Relaxed structures: Hf3ZrO8

One point defect at a time was put into Hf3ZrO8: Hf vacancy (site 1 of 2); Hf vacancy (site 2 of 2); Li interstitial. The perfect cell has 24 atoms. Its lattice was held, and the atoms relaxed.

A neutral Hf vacancy (site 1 of 2) in Hf3ZrO8 (I-42m), 24-atom cell, relaxed in PBE (VASP):
23
Lattice="2.5436 2.5436 -5.2419 2.5436 2.5436 5.2419 5.0873 -5.0873 0" pbc="T T T"
O 6.209 -1.499 -3.827
O 3.632 1.086 -3.823
Hf 7.632 -0.312 -2.867
Hf 2.47 0.277 -2.335
O 6.336 -3.392 -1.616
O 3.731 -1.255 -1.516
O 8.708 -1.175 -1.31
O 6.231 -0.947 -1.271
O 3.562 1.182 -0.778
Hf 7.382 -2.356 -0.125
Hf 2.369 -2.257 0.038
Zr 4.827 -0.223 -0.004
Zr 4.879 4.79 0.149
O 6.307 1.146 0.848
O 6.181 -3.797 0.941
O 3.79 -1.481 1.197
O 3.649 3.49 1.28
O 6.262 -1.318 1.428
O 4.983 1.186 1.532
Hf 7.42 -0.014 2.526
O 5.093 -1.226 3.843
O 6.549 -1.162 4.128
O 3.816 1.541 4.119

A neutral Li interstitial in Hf3ZrO8 (I-42m), 24-atom cell, spin-polarized, relaxed in PBE (VASP):
25
Lattice="2.5436 2.5436 -5.2419 2.5436 2.5436 5.2419 5.0873 -5.0873 0" pbc="T T T"
Zr 7.613 -2.526 -4.978
O 6.451 -1.364 -3.432
O 3.745 1.342 -3.429
Li 5.086 0.001 -2.795
Hf 5.114 -2.662 -2.5
Hf 2.414 0.044 -2.469
Hf 7.749 -0.027 -2.5
Hf 5.043 2.674 -2.469
O 3.907 -1.169 -1.665
O 6.256 1.18 -1.665
O 6.337 -3.814 -1.302
O 8.901 -1.25 -1.302
O 6.37 -1.282 -0.907
O 3.781 1.306 -0.868
Hf 7.604 -2.517 0.081
Zr 5.081 0.007 0.154
O 3.725 -1.416 0.978
O 6.504 1.362 0.978
O 1.419 1.381 1.369
O 3.707 3.668 1.369
O 6.228 -1.141 1.676
O 3.999 1.088 1.741
O 6.347 -1.26 4.177
O 3.805 1.282 4.215
Hf 5.082 0.006 5.062
